Relaxed structures: SrAgCrTe3

Films of SrAgCrTe3 were cut with (001) or (010) faces. Each has the bulk's composition, and bare surfaces. Indices refer to the conventional cell of the ordered crystal (P21/m). The in-plane lattice was held at the bulk's, and all atoms relaxed.

SrAgCrTe3 (P21/m), spin-polarized, relaxed in PBEsol:
{"group": "P2_1/m", "cell": {"a": 7.911, "b": 4.204, "c": 9.736, "beta": 105.62}, "sites": [["Ag", "2e", 0.0781, 0.75, 0.0941], ["Cr", "2e", 0.3231, 0.25, 0.3452], ["Sr", "2e", 0.2172, 0.75, 0.7764], ["Te", "2e", 0.106, 0.75, 0.3827], ["Te", "2e", 0.2945, 0.25, 0.0512], ["Te", "2e", 0.4471, 0.25, 0.6316]]}

SrAgCrTe3 (P21/m), spin-polarized, relaxed in r2SCAN+rVV10:
{"group": "P2_1/m", "cell": {"a": 8.146, "b": 4.257, "c": 9.757, "beta": 105.07}, "sites": [["Ag", "2e", 0.0763, 0.75, 0.0887], ["Cr", "2e", 0.3276, 0.25, 0.3469], ["Sr", "2e", 0.211, 0.75, 0.7717], ["Te", "2e", 0.1103, 0.75, 0.3801], ["Te", "2e", 0.2891, 0.25, 0.0467], ["Te", "2e", 0.4459, 0.25, 0.6358]]}

The (001) surface of SrAgCrTe3 (P21/m), 9.4 Å film, spin-polarized, relaxed in r2SCAN:
12
Lattice="8.3263 0 0 0 4.2798 0 0 0 20.178" pbc="T T F"
Te 1.819 1.07 6.545
Te 5.413 1.07 6.482
Cr 3.563 3.21 7.027
Sr 7.839 3.21 7.743
Ag 5.133 1.07 9.249
Te 3.318 3.21 9.77
Te 7.815 1.07 10.408
Ag 6 3.21 10.929
Sr 3.295 1.07 12.435
Cr 7.57 1.07 13.151
Te 0.988 3.21 13.633
Te 5.72 3.21 13.696

The (001) surface of SrAgCrTe3 (P21/m), 9.4 Å film, spin-polarized, relaxed in PBEsol:
12
Lattice="7.9119 0 0 0 4.2038 0 0 0 20.178" pbc="T T F"
Te 1.791 1.051 6.534
Te 5.227 1.051 6.497
Cr 3.453 3.153 7.078
Sr 7.521 3.153 7.846
Ag 4.877 1.051 9.216
Te 3.066 3.153 9.731
Te 7.513 1.051 10.447
Ag 5.703 3.153 10.962
Sr 3.058 1.051 12.332
Cr 7.126 1.051 13.1
Te 0.876 3.153 13.644
Te 5.352 3.153 13.681

The (001) surface of SrAgCrTe3 (P21/m), 9.4 Å film, spin-polarized, relaxed in r2SCAN+rVV10:
12
Lattice="8.147 0 0 0 4.2569 0 0 0 20.178" pbc="T T F"
Te 1.82 1.064 6.491
Te 5.382 1.064 6.493
Cr 3.542 3.193 7.014
Sr 7.748 3.193 7.796
Ag 5.024 1.064 9.245
Te 3.201 3.193 9.738
Te 7.692 1.064 10.44
Ag 5.87 3.193 10.933
Sr 3.145 1.064 12.382
Cr 7.351 1.064 13.164
Te 0.927 3.193 13.687
Te 5.512 3.193 13.685

The (010) surface of SrAgCrTe3 (P21/m), 8.4 Å film, spin-polarized, relaxed in r2SCAN:
24
Lattice="9.7308 0.019 0 -2.116 8.054 0 0 0 19.3048" pbc="T T F"
Te 0.826 1.18 5.695
Te 4.921 3.523 6.284
Te 4.096 7.246 6.372
Sr 0.786 6.745 6.679
Ag 6.767 7.311 6.717
Cr 2.68 2.442 7.079
Sr 6.939 1.858 8.217
Cr 4.85 5.378 8.294
Ag 0.603 0.813 8.603
Te 7.939 5.654 8.587
Te 2.304 4.484 8.683
Te 3.434 0.857 9.028
Te 4.181 7.216 10.277
Te 5.311 3.589 10.622
Te -0.324 2.419 10.718
Ag 7.012 7.26 10.701
Cr 2.765 2.695 11.01
Sr 0.676 6.215 11.087
Cr 4.935 5.631 12.226
Ag 0.848 0.762 12.588
Sr 6.828 1.328 12.625
Te 3.518 0.827 12.932
Te 2.694 4.55 13.02
Te 6.789 6.893 13.61

The (010) surface of SrAgCrTe3 (P21/m), 8.4 Å film, spin-polarized, relaxed in PBEsol:
24
Lattice="9.7356 0.0011 0 -2.131 7.6196 0 0 0 19.3048" pbc="T T F"
Te 0.666 1.234 5.824
Te 4.836 3.276 6.329
Te 4.024 6.873 6.446
Sr 0.7 6.331 6.669
Ag 6.676 6.854 6.795
Cr 2.633 2.28 7.154
Sr 7.071 1.843 8.192
Cr 4.868 5.076 8.332
Te 7.937 5.257 8.59
Ag 0.662 0.752 8.652
Te 2.33 4.278 8.757
Te 3.454 0.743 9.047
Te 4.151 6.878 10.258
Te 5.275 3.342 10.547
Te -0.333 2.364 10.715
Ag 6.942 6.868 10.653
Cr 2.736 2.545 10.972
Sr 0.534 5.777 11.113
Cr 4.971 5.34 12.15
Ag 0.929 0.767 12.51
Sr 6.905 1.29 12.636
Te 3.58 0.748 12.859
Te 2.768 4.345 12.975
Te 6.939 6.387 13.481

The (010) surface of SrAgCrTe3 (P21/m), 8.4 Å film, spin-polarized, relaxed in r2SCAN+rVV10:
24
Lattice="9.7565 0.0117 0 -2.1273 7.8636 0 0 0 19.3048" pbc="T T F"
Te 0.706 1.232 5.773
Te 4.892 3.421 6.28
Te 4.062 7.113 6.385
Sr 0.744 6.556 6.657
Ag 6.728 7.101 6.772
Cr 2.664 2.373 7.112
Sr 7.049 1.899 8.182
Cr 4.843 5.256 8.293
Ag 0.597 0.826 8.642
Te 7.969 5.44 8.55
Te 2.308 4.4 8.721
Te 3.416 0.776 9.048
Te 4.213 7.099 10.257
Te 5.321 3.475 10.584
Ag 7.032 7.049 10.662
Te -0.34 2.435 10.754
Cr 2.787 2.619 11.012
Sr 0.58 5.976 11.122
Cr 4.965 5.502 12.193
Ag 0.901 0.774 12.533
Sr 6.885 1.319 12.647
Te 3.567 0.762 12.92
Te 2.738 4.454 13.025
Te 6.924 6.644 13.531
